Magnetic moments of CoAsP3 (C2/c)

The starting structure is that of FeP4 (C2/c), with Fe replaced by Co, and the P on one of its sites replaced by As.

Method
VASP relaxed the atoms and the lattice in PBE, with PBE PAW potentials (P, Co, As), a 520 eV cutoff, Gaussian smearing of 0.1 eV and 6×6×3 k-points along the computed cell's own vectors. The spins are collinear and spin–orbit coupling is left out, so no moment has an orbital part. An atom's moment is the part within a sphere round it, so the atoms' moments needn't add up to the cell's.

Computing times, on virtual CPUs of a shared Intel Xeon server
Method | k-points | Work | Runs | Total CPU time
PBE (VASP) | 6×6×3 | 1 cell of 20 atoms, relaxed | 5 | 4.5 h
A total includes any relaxation, mostly from another method's geometry, and further runs for band edges, spin states, other properties or references, whose cells and meshes can differ.

The PBE formation energy is against the pure elements, each relaxed by the same method, and has no fitted corrections. In a test on known compounds, such values lay typically 0.05 eV per atom from measured enthalpies, and over 0.18 in one case of ten. It doesn't show whether the crystal is stable against other compounds.

Results
Net spin moment of the 20-atom cell: PBE gives 0.00 μB
Formation energy: PBE gives −0.223 eV/atom
Volume: PBE gives 16.01 Å³ per atom

In PBE the state given has no atom with a moment of 0.1 μB or more, and no gap or one of under 0.1 eV. Its spins started with sizes of 2.5 μB on Co. The crystal was first relaxed from a start with parallel spins, and two other patterns of signs were then tried at that geometry. Both ended with much the same moments as the first. An order that wasn't tried may lie lower. The relaxation kept the symmetry of the atoms and their starting spins. Any distortions of under 0.02 Å were then averaged out.

Structure
The crystal is monoclinic, C2/c (No. 15), with a = 5.325 Å, b = 10.681 Å, c = 11.268 Å, β = 91.7°. These and the sites are of the conventional cell, and the computed one has 20 atoms.

Element | Site | Position | Spin moment in PBE (μB)
P | 8f | 0.0197, 0.0923, 0.5505 | 0.00
P | 8f | 0.2972, 0.0715, 0.2763 | 0.00
P | 8f | 0.2012, 0.2656, 0.2072 | 0.00
Co | 4e | 0, 0.0753, 3/4 | 0.00
Co | 4c | 1/4, 1/4, 0 | 0.00
As | 8f | 0.0731, 0.6096, 0.0225 | 0.00